Relaxed structures: Cs2IrClBr5

In Cs2IrClBr5, every Ir atom was replaced by Ru or Rh. Each began in the structure of Cs2IrClBr5, and the atoms and the lattice relaxed within its symmetry.

Cs2IrClBr5 (I4mm), spin-polarized, relaxed in PBEsol (our DFT code):
{"group": "I4mm", "cell": {"a": 7.365, "c": 10.624}, "sites": [["Br", "2a", 0, 0, 0.0179], ["Br", "8c", 0.2371, 0.2371, 0.2505], ["Cl", "2a", 0, 0, 0.4696], ["Cs", "4b", 0, 0.5, 0.0003], ["Ir", "2a", 0, 0, 0.25]]}

Cs2IrClBr5 (I4mm), spin-polarized, relaxed in OFR2 (VASP):
{"group": "I4mm", "cell": {"a": 7.354, "c": 10.561}, "sites": [["Br", "2a", 0, 0, 0.0157], ["Br", "8c", 0.2382, 0.2382, 0.2505], ["Cl", "2a", 0, 0, 0.472], ["Cs", "4b", 0, 0.5, 0.0002], ["Ir", "2a", 0, 0, 0.25]]}

Cs2IrClBr5 (I4mm), spin-polarized, relaxed in HSE06 (our DFT code):
{"group": "I4mm", "cell": {"a": 7.53, "c": 11.384}, "sites": [["Br", "2a", 0, 0, 0.0309], ["Br", "8c", 0.2312, 0.2312, 0.2505], ["Cl", "2a", 0, 0, 0.458], ["Cs", "4b", 0, 0.5, 0.4994], ["Ir", "2a", 0, 0, 0.2502]]}

Cs2IrClBr5 (I4mm), spin-polarized, relaxed in HSE12s (our DFT code):
{"group": "I4mm", "cell": {"a": 7.506, "c": 11.312}, "sites": [["Br", "2a", 0, 0, 0.0301], ["Br", "8c", 0.2315, 0.2315, 0.2505], ["Cl", "2a", 0, 0, 0.4587], ["Cs", "4b", 0, 0.5, 0.4994], ["Ir", "2a", 0, 0, 0.2502]]}

Cs2RuClBr5 (I4mm), spin-polarized, relaxed in PBEsol (our DFT code):
{"group": "I4mm", "cell": {"a": 7.373, "c": 10.571}, "sites": [["Br", "2a", 0, 0, 0.0166], ["Br", "8c", 0.2375, 0.2375, 0.2504], ["Cl", "2a", 0, 0, 0.4709], ["Cs", "4b", 0, 0.5, 0.0002], ["Ru", "2a", 0, 0, 0.2504]]}

Cs2RuClBr5 (I4mm), spin-polarized, relaxed in OFR2 (VASP):
{"group": "I4mm", "cell": {"a": 7.396, "c": 10.449}, "sites": [["Br", "2a", 0, 0, 0.014], ["Br", "8c", 0.2378, 0.2378, 0.2503], ["Cl", "2a", 0, 0, 0.4736], ["Cs", "4b", 0, 0.5, 0.0003], ["Ru", "2a", 0, 0, 0.2507]]}

Cs2RuClBr5 (I4mm), spin-polarized, relaxed in HSE12s (our DFT code):
{"group": "I4mm", "cell": {"a": 7.786, "c": 10.577}, "sites": [["Br", "2a", 0, 0, 0.0189], ["Br", "8c", 0.2269, 0.2269, 0.2503], ["Cl", "2a", 0, 0, 0.4684], ["Cs", "4b", 0, 0.5, 0.0001], ["Ru", "2a", 0, 0, 0.251]]}

Cs2RhClBr5 (I4mm), spin-polarized, relaxed in r2SCAN (our DFT code):
{"group": "I4mm", "cell": {"a": 7.36, "c": 11.165}, "sites": [["Br", "2a", 0, 0, 0.0265], ["Br", "8c", 0.2384, 0.2384, 0.2504], ["Cl", "2a", 0, 0, 0.4626], ["Cs", "4b", 0, 0.5, 0.4994], ["Rh", "2a", 0, 0, 0.2503]]}

Cs2RhClBr5 (I4mm), spin-polarized, relaxed in OFR2 (VASP):
{"group": "I4mm", "cell": {"a": 7.286, "c": 10.655}, "sites": [["Br", "2a", 0, 0, 0.0184], ["Br", "8c", 0.2398, 0.2398, 0.2503], ["Cl", "2a", 0, 0, 0.47], ["Cs", "4b", 0, 0.5, 0], ["Rh", "2a", 0, 0, 0.2503]]}

Cs2RhClBr5 (I4mm), spin-polarized, relaxed in HSE06 (our DFT code):
{"group": "I4mm", "cell": {"a": 7.505, "c": 11.366}, "sites": [["Br", "2a", 0, 0, 0.0315], ["Br", "8c", 0.2317, 0.2317, 0.2504], ["Cl", "2a", 0, 0, 0.4581], ["Cs", "4b", 0, 0.5, 0.4993], ["Rh", "2a", 0, 0, 0.2504]]}

Cs2RhClBr5 (I4mm), spin-polarized, relaxed in HSE12s (our DFT code):
{"group": "I4mm", "cell": {"a": 7.489, "c": 11.277}, "sites": [["Br", "2a", 0, 0, 0.0304], ["Br", "8c", 0.2317, 0.2317, 0.2504], ["Cl", "2a", 0, 0, 0.459], ["Cs", "4b", 0, 0.5, 0.4993], ["Rh", "2a", 0, 0, 0.2505]]}
